Relaxed structures: In2SeS

Sheets with different numbers of (0001) layers were taken from layered In2SeS, stacked as in the bulk. Indices refer to the conventional cell of the ordered crystal (R3m). Each sheet stands free in vacuum, and its atoms and in-plane lattice relaxed.

A sheet of In2SeS (R3m), 2 layers, relaxed in PBE+D3(BJ) (VASP):
8
Lattice="3.9536 0 0 -1.9768 3.4239 0 0 0 26.4366" pbc="T T F"
Se 0 0 6.475
In 0 2.283 7.811
In 0 2.283 10.607
S 0 0 11.749
Se 0 2.283 14.684
In 1.977 1.141 16.014
In 1.977 1.141 18.809
S 0 2.283 19.958

A sheet of In2SeS (R3m), 4 layers, relaxed in PBE+D3(BJ) (VASP):
16
Lattice="3.9573 0 0 -1.9786 3.4271 0 0 0 42.7933" pbc="T T F"
Se 0 0 6.486
In 0 2.285 7.821
In 0 2.285 10.616
S 0 0 11.756
Se 0 2.285 14.679
In 1.979 1.142 16.005
In 1.979 1.142 18.798
S 0 2.285 19.937
Se 1.979 1.142 22.85
In 0 0 24.176
In 0 0 26.97
S 1.979 1.142 28.109
Se 0 0 31.037
In 0 2.285 32.364
In 0 2.285 35.16
S 0 0 36.305
